Crystal record: Ba2Lu2O5 (Ima2)

The starting structure is a calculated one from the Open Quantum Materials Database.

The geometry is from HSE06 (our DFT code, 420 eV cutoff) under symmetry constraints. Values from r2SCAN (our DFT code), the hybrid B3LYP+SOC (our DFT code) and the machine-learned potential MACE-MPA-0 follow a separate relaxation.

Computing times, on virtual CPUs of a shared AMD EPYC server
Method | k-points | One run
HSE06 (our DFT code) | 3×3×3 | 1.7 min on 2 CPUs
r2SCAN (our DFT code) | 4×4×4 | 2.2 min on 1 CPU
SCAN+rVV10 (VASP) | 4×4×4 | not given
r2SCAN+D3(BJ)-ATM (our DFT code) | 4×4×4 | 61 s on 1 CPU
B3LYP+SOC (our DFT code) | 3×3×3 | 4.5 min on 12 CPUs
MACE-MPA-0 | n/a | under 1 s on 1 CPU
One run is the wall time to compute the 18-atom cell from scratch, at fixed geometry with those k-points, plus any analysis of its bands, orbitals and charges, which differs between methods. Semilocal runs correct the energies, forces and stresses of HSE06 (our DFT code) and B3LYP+SOC (our DFT code) for a coarse k-mesh, and a single run's time leaves them out.

B3LYP is a global hybrid with parameters that were fitted to molecules. The HSE06 k-mesh is coarse, which can put its gap about 0.05 eV off.

The crystal is orthorhombic (Ima2). Its primitive cell in POSCAR format:
Ba2Lu2O5
1.0
0 0 6.1445
0 6.3256 0
-8.2703 3.1628 3.0722
O Ba Lu
10 4 4
Direct
0.6189 0.8888 0.5
0.1189 0.1112 0.5
0.2573 0.7572 0.9768
0.2341 0.2428 0.0232
0.7341 0.234 0.0232
0.7573 0.766 0.9768
0.6086 0.2037 0.7246
0.3332 0.7963 0.2754
0.8332 0.4283 0.2754
0.1086 0.5717 0.7246
0.1071 0.1311 0.7864
0.8935 0.8689 0.2136
0.3935 0.4175 0.2136
0.6071 0.5825 0.7864
0.493 0 0
0.993 0.5 0
0.2834 0.8196 0.5
0.7834 0.1804 0.5

Ba has 7 O at 2.65 to 2.95 Å.

Property | Method and value
Band gap (eV) | HSE06 gives 3.88, r2SCAN gives 2.61, B3LYP+SOC gives 4.14
Formation energy (eV/atom) | HSE06 gives −3.185, r2SCAN gives −3.376, MACE-MPA-0 gives −3.292
Volume per atom (Å³) | HSE06 gives 17.86, r2SCAN gives 17.79, B3LYP+SOC gives 18.39, MACE-MPA-0 gives 18.14
Bulk modulus (GPa) | MACE-MPA-0 gives 94
Harmonic-mean electron mass (m_e) | r2SCAN gives 0.529
Shear modulus (GPa) | MACE-MPA-0 gives 44

In HSE06 the gap is direct.

At 0 K, HSE06 finds no imaginary vibration at the zone centre.